Relaxed structures: Ge2Si

One point defect at a time was put into Ge2Si: Si vacancy (site 1 of 2); Si vacancy (site 2 of 2); Ge vacancy (next to 1 Ge and 3 Si). The perfect cell has 24 atoms. Its lattice was held, and the atoms relaxed.

Ge2Si (P3m1), relaxed in r2SCAN (VASP):
{"group": "P3m1", "cell": {"a": 3.95, "c": 9.667}, "sites": [["Ge", "1a", 0, 0, 0.246], ["Ge", "1b", "1/3", "2/3", 0.3333], ["Ge", "1b", "1/3", "2/3", 0.5873], ["Ge", "1c", "2/3", "1/3", 0.9168], ["Si", "1a", 0, 0, 0.9983], ["Si", "1c", "2/3", "1/3", 0.6682]]}

Ge2Si (P3m1), relaxed in PBE (GPAW):
{"group": "P3m1", "cell": {"a": 4.004, "c": 9.809}, "sites": [["Ge", "1a", 0, 0, 0.7543], ["Ge", "1b", "1/3", "2/3", 0.0832], ["Ge", "1c", "2/3", "1/3", 0.4124], ["Ge", "1c", "2/3", "1/3", 0.6667], ["Si", "1a", 0, 0, 0.0018], ["Si", "1b", "1/3", "2/3", 0.3315]]}

A neutral Si vacancy (site 1 of 2) in Ge2Si (P3m1), 24-atom cell, relaxed in r2SCAN (VASP):
{"group": "P3m1", "cell": {"a": 7.9, "c": 9.667}, "sites": [["Ge", "1a", 0, 0, 0.1979], ["Ge", "1b", "1/3", "2/3", 0.9131], ["Ge", "1c", "2/3", "1/3", 0.334], ["Ge", "1c", "2/3", "1/3", 0.591], ["Ge", "3d", 0.0037, 0.5018, 0.252], ["Ge", "3d", 0.1591, 0.3183, 0.3264], ["Ge", "3d", 0.1642, 0.3284, 0.5851], ["Ge", "3d", 0.3403, 0.1702, 0.9257], ["Si", "1b", "1/3", "2/3", 0.6606], ["Si", "3d", 0.0043, 0.5022, 0.0048], ["Si", "3d", 0.3311, 0.1655, 0.6746]]}

A neutral Si vacancy (site 1 of 2) in Ge2Si (P3m1), 24-atom cell, relaxed in PBE (GPAW):
{"group": "P3m1", "cell": {"a": 8.008, "c": 9.809}, "sites": [["Ge", "1a", 0, 0, 0.1937], ["Ge", "1b", "1/3", "2/3", 0.913], ["Ge", "1c", "2/3", "1/3", 0.3346], ["Ge", "1c", "2/3", "1/3", 0.5924], ["Ge", "3d", 0.0038, 0.5019, 0.252], ["Ge", "3d", 0.1584, 0.3168, 0.3257], ["Ge", "3d", 0.164, 0.328, 0.585], ["Ge", "3d", 0.338, 0.169, 0.9266], ["Si", "1b", "1/3", "2/3", 0.6603], ["Si", "3d", 0.0042, 0.5021, 0.0047], ["Si", "3d", 0.3307, 0.1654, 0.6754]]}

A neutral Si vacancy (site 2 of 2) in Ge2Si (P3m1), 24-atom cell, spin-polarized, relaxed in r2SCAN (VASP):
{"group": "P3m1", "cell": {"a": 7.9, "c": 9.667}, "sites": [["Ge", "1a", 0, 0, 0.8813], ["Ge", "1b", "1/3", "2/3", 0.3256], ["Ge", "1b", "1/3", "2/3", 0.5833], ["Ge", "1c", "2/3", "1/3", 0.2492], ["Ge", "3d", 0.0029, 0.5015, 0.9208], ["Ge", "3d", 0.1641, 0.3282, 0.2436], ["Ge", "3d", 0.3312, 0.1656, 0.3397], ["Ge", "3d", 0.3365, 0.1683, 0.5956], ["Si", "1c", "2/3", "1/3", 0.9982], ["Si", "3d", 0.0036, 0.5018, 0.6725], ["Si", "3d", 0.1615, 0.3229, 0.9924]]}

A neutral Si vacancy (site 2 of 2) in Ge2Si (P3m1), 24-atom cell, spin-polarized, relaxed in PBE (GPAW):
{"group": "P3m1", "cell": {"a": 8.008, "c": 9.809}, "sites": [["Ge", "1a", 0, 0, 0.8786], ["Ge", "1b", "1/3", "2/3", 0.3251], ["Ge", "1b", "1/3", "2/3", 0.5838], ["Ge", "1c", "2/3", "1/3", 0.2498], ["Ge", "3d", 0.0028, 0.5014, 0.9209], ["Ge", "3d", 0.1639, 0.3279, 0.2429], ["Ge", "3d", 0.3309, 0.1655, 0.3401], ["Ge", "3d", 0.3332, 0.1666, 0.597], ["Si", "1c", "2/3", "1/3", 0.9987], ["Si", "3d", 0.0032, 0.5016, 0.6726], ["Si", "3d", 0.1611, 0.3223, 0.9918]]}

A neutral Ge vacancy (next to 1 Ge and 3 Si) in Ge2Si (P3m1), 24-atom cell, spin-polarized, relaxed in r2SCAN (VASP) (doubtful):
{"group": "P3m1", "cell": {"a": 7.9, "c": 9.667}, "sites": [["Ge", "1a", 0, 0, 0.5676], ["Ge", "1b", "1/3", "2/3", 0.2365], ["Ge", "1c", "2/3", "1/3", 0.9122], ["Ge", "3d", 0.1654, 0.3307, 0.9043], ["Ge", "3d", 0.3041, 0.1521, 0.2433], ["Ge", "3d", 0.5001, 0.0001, 0.5745], ["Ge", "3d", 0.5018, 0.0036, 0.3183], ["Si", "1b", "1/3", "2/3", 0.9845], ["Si", "1c", "2/3", "1/3", 0.6581], ["Si", "3d", 0.1658, 0.3316, 0.6522], ["Si", "3d", 0.3304, 0.1652, 0.9917]]}

A neutral Ge vacancy (next to 1 Ge and 3 Si) in Ge2Si (P3m1), 24-atom cell, spin-polarized, relaxed in PBE (GPAW):
{"group": "P3m1", "cell": {"a": 8.008, "c": 9.809}, "sites": [["Ge", "1a", 0, 0, 0.5805], ["Ge", "1b", "1/3", "2/3", 0.2378], ["Ge", "1c", "2/3", "1/3", 0.9138], ["Ge", "3d", 0.1652, 0.3304, 0.9046], ["Ge", "3d", 0.2912, 0.1456, 0.2441], ["Ge", "3d", 0.5011, 0.0022, 0.5711], ["Ge", "3d", 0.5038, 0.0075, 0.3136], ["Si", "1b", "1/3", "2/3", 0.9848], ["Si", "1c", "2/3", "1/3", 0.6596], ["Si", "3d", 0.1682, 0.3365, 0.6522], ["Si", "3d", 0.3303, 0.1651, 0.993]]}
